Relaxed structures: IrPtSi2

Films of IrPtSi2 with (010) faces were cut to different thicknesses. Each has the bulk's composition, and bare surfaces. Indices refer to the conventional cell of the ordered crystal (P21/m). The in-plane lattice was held at the bulk's, and all atoms relaxed.

The (010) surface of IrPtSi2 (P21/m), 3.6 Å film, relaxed in PBE (VASP):
8
Lattice="6.0949 0 0 -0.0624 5.4727 0 0 0 14.7899" pbc="T T F"
Si 6.076 1.407 6.179
Si 3.004 4.066 6.178
Pt 1.524 0 7.378
Pt 4.571 0 7.412
Ir 1.493 2.736 7.404
Ir 4.54 2.736 7.386
Si 3.029 1.407 8.612
Si -0.044 4.066 8.611

The (010) surface of IrPtSi2 (P21/m), 5.4 Å film, relaxed in PBE (VASP):
12
Lattice="6.0949 0 0 -0.0624 5.4727 0 0 0 16.5798" pbc="T T F"
Si 0.331 1.811 6.604
Ir 4.273 2.692 6.576
Si 2.612 4.422 6.565
Pt 4.765 5.431 6.623
Pt 1.314 0.007 8.29
Si 3.588 1.169 8.29
Ir 1.741 2.746 8.29
Si 5.511 3.728 8.29
Si 0.331 1.811 9.975
Ir 4.273 2.692 10.003
Si 2.612 4.422 10.015
Pt 4.765 5.431 9.957

The (010) surface of IrPtSi2 (P21/m), 7.2 Å film, relaxed in PBE (VASP):
16
Lattice="6.0949 0 0 -0.0624 5.4727 0 0 0 18.3697" pbc="T T F"
Si 2.638 4.293 6.473
Si 0.313 1.697 6.562
Ir 4.258 2.556 6.635
Pt 4.745 5.312 6.707
Pt 1.246 5.412 8.101
Ir 1.753 2.674 8.185
Si 5.549 3.62 8.278
Si 3.577 1.067 8.373
Si 2.456 4.406 9.997
Si 0.483 1.853 10.092
Ir 4.28 2.798 10.185
Pt 4.787 0.061 10.269
Pt 1.287 0.161 11.662
Ir 1.774 2.917 11.735
Si 5.719 3.775 11.808
Si 3.395 1.18 11.897

The (010) surface of IrPtSi2 (P21/m), 8.9 Å film, relaxed in PBE (VASP):
20
Lattice="6.0949 0 0 -0.0624 5.4727 0 0 0 20.1596" pbc="T T F"
Si 2.64 4.414 6.537
Si 0.31 1.802 6.599
Ir 4.25 2.663 6.663
Pt 4.783 5.406 6.695
Pt 1.293 0.002 8.237
Ir 1.754 2.745 8.231
Si 3.526 1.092 8.304
Si 5.574 3.695 8.288
Pt 4.886 0.061 10.08
Si 0.472 1.851 10.08
Ir 4.22 2.795 10.08
Si 2.472 4.436 10.08
Pt 1.293 0.002 11.923
Si 3.526 1.092 11.856
Ir 1.754 2.745 11.929
Si 5.574 3.695 11.871
Ir 4.25 2.663 13.496
Pt 4.783 5.406 13.464
Si 0.31 1.802 13.561
Si 2.64 4.414 13.623
